Relaxed structures: MnSbS2Br

Biaxial strain was applied to MnSbS2Br in the (001) plane. Positive strain is tensile. The atoms and the rest of the lattice relaxed, so that the only stress is the imposed one.

MnSbS2Br (C2/m), -1% biaxial strain in the (001) plane, spin-polarized, relaxed in r2SCAN (VASP):
{"group": "C2/m", "cell": {"a": 12.592, "b": 3.808, "c": 9.707, "beta": 91.36}, "sites": [["Br", "4i", 0.1337, 0.5, 0.432], ["Mn", "2a", 0, 0, 0], ["Mn", "2c", 0, 0, 0.5], ["S", "4i", 0.0732, 0, 0.758], ["S", "4i", 0.1384, 0.5, 0.0485], ["Sb", "4i", 0.2083, 0.5, 0.8109]]}

MnSbS2Br (C2/m), -1% biaxial strain in the (001) plane, spin-polarized, relaxed in PBEsol (VASP):
{"group": "C2/m", "cell": {"a": 12.277, "b": 3.773, "c": 9.37, "beta": 91.31}, "sites": [["Br", "4i", 0.1368, 0.5, 0.432], ["Mn", "2a", 0, 0, 0], ["Mn", "2c", 0, 0, 0.5], ["S", "4i", 0.0717, 0, 0.756], ["S", "4i", 0.1381, 0.5, 0.0524], ["Sb", "4i", 0.2146, 0.5, 0.8051]]}

MnSbS2Br (C2/m), -1% biaxial strain in the (001) plane, spin-polarized, relaxed in LDA (CP2K):
{"group": "C2/m", "cell": {"a": 12.182, "b": 3.757, "c": 9.252, "beta": 91.7}, "sites": [["Br", "4i", 0.1372, 0.5, 0.4333], ["Mn", "2a", 0, 0, 0], ["Mn", "2c", 0, 0, 0.5], ["S", "4i", 0.0691, 0, 0.7551], ["S", "4i", 0.1364, 0.5, 0.0529], ["Sb", "4i", 0.2139, 0.5, 0.8031]]}

MnSbS2Br (C2/m), -2% biaxial strain in the (001) plane, spin-polarized, relaxed in r2SCAN (VASP):
{"group": "C2/m", "cell": {"a": 12.465, "b": 3.77, "c": 9.788, "beta": 91.1}, "sites": [["Br", "4i", 0.1348, 0.5, 0.431], ["Mn", "2a", 0, 0, 0], ["Mn", "2c", 0, 0, 0.5], ["S", "4i", 0.0724, 0, 0.7576], ["S", "4i", 0.1383, 0.5, 0.0471], ["Sb", "4i", 0.2092, 0.5, 0.8108]]}

MnSbS2Br (C2/m), -2% biaxial strain in the (001) plane, spin-polarized, relaxed in PBEsol (VASP):
{"group": "C2/m", "cell": {"a": 12.153, "b": 3.735, "c": 9.453, "beta": 91.06}, "sites": [["Br", "4i", 0.1379, 0.5, 0.4308], ["Mn", "2a", 0, 0, 0], ["Mn", "2c", 0, 0, 0.5], ["S", "4i", 0.0706, 0, 0.7554], ["S", "4i", 0.1378, 0.5, 0.051], ["Sb", "4i", 0.2152, 0.5, 0.8051]]}

MnSbS2Br (C2/m), -2% biaxial strain in the (001) plane, spin-polarized, relaxed in LDA (CP2K):
{"group": "C2/m", "cell": {"a": 12.059, "b": 3.719, "c": 9.331, "beta": 91.5}, "sites": [["Br", "4i", 0.1384, 0.5, 0.4327], ["Mn", "2a", 0, 0, 0], ["Mn", "2c", 0, 0, 0.5], ["S", "4i", 0.0678, 0, 0.7546], ["S", "4i", 0.1362, 0.5, 0.0516], ["Sb", "4i", 0.2143, 0.5, 0.8031]]}

MnSbS2Br (C2/m), -3% biaxial strain in the (001) plane, spin-polarized, relaxed in r2SCAN (VASP):
{"group": "C2/m", "cell": {"a": 12.338, "b": 3.731, "c": 9.883, "beta": 90.85}, "sites": [["Br", "4i", 0.136, 0.5, 0.43], ["Mn", "2a", 0, 0, 0], ["Mn", "2c", 0, 0, 0.5], ["S", "4i", 0.0715, 0, 0.7573], ["S", "4i", 0.1383, 0.5, 0.0457], ["Sb", "4i", 0.21, 0.5, 0.811]]}

MnSbS2Br (C2/m), -3% biaxial strain in the (001) plane, spin-polarized, relaxed in PBEsol (VASP):
{"group": "C2/m", "cell": {"a": 12.03, "b": 3.697, "c": 9.547, "beta": 90.81}, "sites": [["Br", "4i", 0.1389, 0.5, 0.4296], ["Mn", "2a", 0, 0, 0], ["Mn", "2c", 0, 0, 0.5], ["S", "4i", 0.0694, 0, 0.7549], ["S", "4i", 0.1376, 0.5, 0.0496], ["Sb", "4i", 0.2157, 0.5, 0.8053]]}

MnSbS2Br (C2/m), -3% biaxial strain in the (001) plane, spin-polarized, relaxed in LDA (CP2K):
{"group": "C2/m", "cell": {"a": 11.936, "b": 3.681, "c": 9.417, "beta": 91.3}, "sites": [["Br", "4i", 0.1394, 0.5, 0.432], ["Mn", "2a", 0, 0, 0], ["Mn", "2c", 0, 0, 0.5], ["S", "4i", 0.0664, 0, 0.7542], ["S", "4i", 0.1361, 0.5, 0.0502], ["Sb", "4i", 0.2147, 0.5, 0.8031]]}

MnSbS2Br (C2/m), -3% biaxial strain in the (001) plane, other dimensions held, spin-polarized, relaxed in r2SCAN (VASP):
{"group": "C2/m", "cell": {"a": 12.338, "b": 3.731, "c": 9.633, "beta": 91.58}, "sites": [["Br", "4i", 0.1368, 0.5, 0.4309], ["Mn", "2a", 0, 0, 0], ["Mn", "2c", 0, 0, 0.5], ["S", "4i", 0.0708, 0, 0.7562], ["S", "4i", 0.1393, 0.5, 0.0481], ["Sb", "4i", 0.2108, 0.5, 0.8077]]}

MnSbS2Br (C2/m), -3% biaxial strain in the (001) plane, other dimensions held, spin-polarized, relaxed in PBEsol (VASP):
{"group": "C2/m", "cell": {"a": 12.029, "b": 3.697, "c": 9.295, "beta": 91.52}, "sites": [["Br", "4i", 0.1398, 0.5, 0.4311], ["Mn", "2a", 0, 0, 0], ["Mn", "2c", 0, 0, 0.5], ["S", "4i", 0.0689, 0, 0.7544], ["S", "4i", 0.1384, 0.5, 0.052], ["Sb", "4i", 0.2167, 0.5, 0.8018]]}

MnSbS2Br (C2/m), -3% biaxial strain in the (001) plane, other dimensions held, spin-polarized, relaxed in LDA (CP2K):
{"group": "C2/m", "cell": {"a": 11.936, "b": 3.681, "c": 9.179, "beta": 91.84}, "sites": [["Br", "4i", 0.1399, 0.5, 0.4326], ["Mn", "2a", 0, 0, 0], ["Mn", "2c", 0, 0, 0.5], ["S", "4i", 0.0667, 0, 0.7538], ["S", "4i", 0.1367, 0.5, 0.0528], ["Sb", "4i", 0.2158, 0.5, 0.8003]]}
